Computed properties of ScTiO3 (R-3c)

ScTiO3 was derived from LaLuO3 (R-3c; itself made from LaAlO3 by substitution) by replacing La by Sc, then replacing Lu by Ti.

PBEsol: plane-wave DFT (VASP), gave the structure
MACE-MPA-0: machine-learned potential, relaxed for itself
r2SCAN: meta-GGA DFT (our DFT code), relaxed for itself

Computing times, on virtual CPUs of a shared Intel Xeon (Granite Rapids) server
Method | k-points | One run
PBEsol (VASP) | 7×7×7 | not given
r2SCAN (our DFT code) | 7×7×7 | 3 min on 1 CPU
HSE06+D3(BJ) (our DFT code) | 4×4×4 | 91 s on 4 CPUs
MACE-MPA-0 | n/a | under 1 s on 1 CPU
One run is the wall time to compute the 10-atom cell from scratch, at fixed geometry with those k-points, plus any analysis of its bands, orbitals and charges, which differs between methods.

A machine-learned potential finds that this structure, once disturbed, distorts and gains at least 99 meV per atom. The density of states is a broadened average over interpolated bands, and can be 20% or more from the value at the Fermi level itself. PBEsol often misses the gap of magnetic compounds like this one. Bulk ScTiO3 was computed with parallel spins. At its relaxed geometry under PBEsol, one antiparallel start ends about 55 meV per magnetic atom higher, and no other order was tried.

data_ScTiO3
_symmetry_space_group_name_H-M 'R-3c'
_symmetry_Int_Tables_number 167
_cell_length_a 5.365
_cell_length_b 5.365
_cell_length_c 12.854
_cell_angle_alpha 90
_cell_angle_beta 90
_cell_angle_gamma 120
loop_
_atom_site_label
_atom_site_fract_x
_atom_site_fract_y
_atom_site_fract_z
O1 0 0.3781 0.25
Sc1 0 0 0.25
Ti1 0 0 0

At 0 K, PBEsol in our DFT code finds it unstable, with imaginary vibration at the zone centre (down to 243i cm⁻¹).

Property | Method and value
Formation energy (eV/atom) | PBEsol gives −3.144, MACE-MPA-0 gives −3.162, r2SCAN gives −3.326
Spin moment per atom (μB) | PBEsol gives 0.19, r2SCAN gives 0.20
Volume per atom (Å³) | PBEsol gives 10.68, MACE-MPA-0 gives 10.95, r2SCAN gives 10.78
Density of states at E_F (states/eV per atom) | PBEsol gives 0.45, r2SCAN gives 0.16
Highest phonon at Γ (cm⁻¹) | MACE-MPA-0 gives 561

It has no band gap in PBEsol, and the states at the Fermi level are mainly Ti d and Sc d.